Orthorhombic TaRuIrCo from first principles

The starting structure is that of TaCo3 (Pm-3m), with 1/3 of the Co replaced by Ir and 1/3 of the Co replaced by Ru in one ordered arrangement.

Structure relaxed by PBE in the program VASP. Relaxed separately: the machine-learned potential PET-OMat-S.

Computing times, on virtual CPUs of a shared server
Method | k-points | One run
PBE (VASP) | 9×9×9 | not given
TPSS (Quantum ESPRESSO) | 9×9×9 | 4.7 min on 4 CPUs
PET-OMat-S | n/a | under 1 s on 1 CPU
One run is the wall time to compute the 4-atom cell from scratch, at fixed geometry with those k-points, plus any analysis of its bands, orbitals and charges, which differs between methods.

The density of states is a broadened average over interpolated bands, and can be 20% or more from the value at the Fermi level itself. The properties listed below are for a state with no moment on Co. The Fermi velocity is from interpolated bands, which at times puts it 10 to 20% too low.

data_TaRuIrCo
_symmetry_space_group_name_H-M 'Pmmm'
_symmetry_Int_Tables_number 47
_cell_length_a 3.798
_cell_length_b 3.821
_cell_length_c 3.871
_cell_angle_alpha 90
_cell_angle_beta 90
_cell_angle_gamma 90
loop_
_atom_site_label
_atom_site_fract_x
_atom_site_fract_y
_atom_site_fract_z
Co1 0 0.5 0.5
Ru1 0.5 0.5 0
Ta1 0 0 0
Ir1 0.5 0 0.5

At 0 K, PBE finds no imaginary vibration at the zone centre.

Property | Method and value
Formation energy (eV/atom) | PBE gives −0.387, PET-OMat-S gives −0.381
Volume per atom (Å³) | PBE gives 14.05, PET-OMat-S gives 14.04
Bulk modulus (GPa) | PET-OMat-S gives 265
Density of states at E_F (states/eV per atom) | PBE gives 0.85
Highest phonon at Γ (cm⁻¹) | PBE gives 205, PET-OMat-S gives 204
Mean Fermi velocity (10⁵ m/s) | PBE gives 3.9

It has no band gap in PBE, and the states at the Fermi level are mainly Co d and Ru d.